Magnetic moments of KCrVO5 (Pmn21)

The starting structure is that of NaV2O5 (Pmn21), with the V on one of its sites replaced by Cr, and Na replaced by K.

Method
VASP relaxed the atoms and the lattice in PBE+U, with PBE PAW potentials (O, K_sv, V_pv, Cr_pv), a 520 eV cutoff, Gaussian smearing of 0.05 eV, U = 3.25 eV on V d, U = 3.7 eV on Cr d and 6×4×2 k-points along the computed cell's own vectors. r2SCAN was run once at that geometry, with no U, from the same starting spins. Its potential for Cr has the 3p shell in the core. The spins are collinear and spin–orbit coupling is left out, so no moment has an orbital part. An atom's moment is the part within a sphere round it, so the atoms' moments needn't add up to the cell's. In a test, such moments on V to Ni lay typically 0.2 to 0.4 μB from measured ordered moments. In a test, a search of spin orders like the one below ended with antiparallel spins for three in four known antiferromagnets, and with parallel ones for seven in eight ferromagnets.

Computing times, on virtual CPUs of a shared Intel Xeon server
Method | k-points | Work | Runs | Total CPU time
PBE+U (VASP) | 6×4×2 | 1 cell of 16 atoms, relaxed | 5 | 74 min
r2SCAN (VASP) | 6×4×2 | 1 cell of 16 atoms, fixed geometry | 1 | 49 min
A total includes any relaxation, mostly from another method's geometry, and further runs for band edges, spin states, other properties or references, whose cells and meshes can differ.

The PBE+U formation energy is against the pure elements, each relaxed by the same method but with no U on V or Cr. It includes the fitted corrections of Wang et al. (2021) that the Materials Project uses: −0.687 eV for each O, −1.700 eV for each V and −1.999 eV for each Cr. In a test on known compounds, such values lay typically 0.05 eV per atom from measured enthalpies, and over 0.18 in one case of ten. It doesn't show whether the crystal is stable against other compounds.

Results
Property | Method and value
Net spin moment of the 16-atom cell | PBE+U gives 4.00 μB, r2SCAN gives 4.00 μB
Formation energy | PBE+U gives −2.184 eV/atom
Volume | PBE+U gives 15.45 Å³ per atom

In PBE+U the state given has parallel spins, and a gap at the computed k-points. Its spins started with sizes of 3 μB on V and 4 μB on Cr. The crystal was first relaxed from a start with parallel spins, and one other pattern of signs was then tried at that geometry. The first state is the one given. The other had antiparallel spins that cancel, and lay 3 meV per atom of Cr above it. So small a difference leaves the true order open. The relaxation kept the symmetry of the atoms and their starting spins. Any distortions of under 0.02 Å were then averaged out.

Structure
The crystal is orthorhombic (Pmn21). Its 16-atom cell in fractional coordinates:
a, b, c = 3.848, 5.885, 10.915 Å; α, β, γ = 90°, 90°, 90°
O 0 0.5464 0.0061
O 0.5 0.4536 0.5061
O 0.5 0.4853 0.8218
O 0.5 0.4842 0.1814
O 0 0.5158 0.6814
O 0 0.5147 0.3218
O 0 0.131 0.859
O 0 0.1426 0.1409
O 0.5 0.8574 0.6409
O 0.5 0.869 0.359
K 0.5 0.9104 0.9885
K 0 0.0896 0.4885
V 0 0.4193 0.155
V 0.5 0.5807 0.655
Cr 0.5 0.587 0.3471
Cr 0 0.413 0.8471

Spin moments in μB, in the same order of atoms:
PBE+U: −0.05 −0.05 −0.01 −0.04 −0.04 −0.01 −0.09 −0.01 −0.01 −0.09 0.00 0.00 0.11 0.11 2.06 2.06
r2SCAN: −0.06 −0.06 0.00 −0.03 −0.03 0.00 −0.07 −0.02 −0.02 −0.07 0.00 0.00 0.23 0.23 1.90 1.90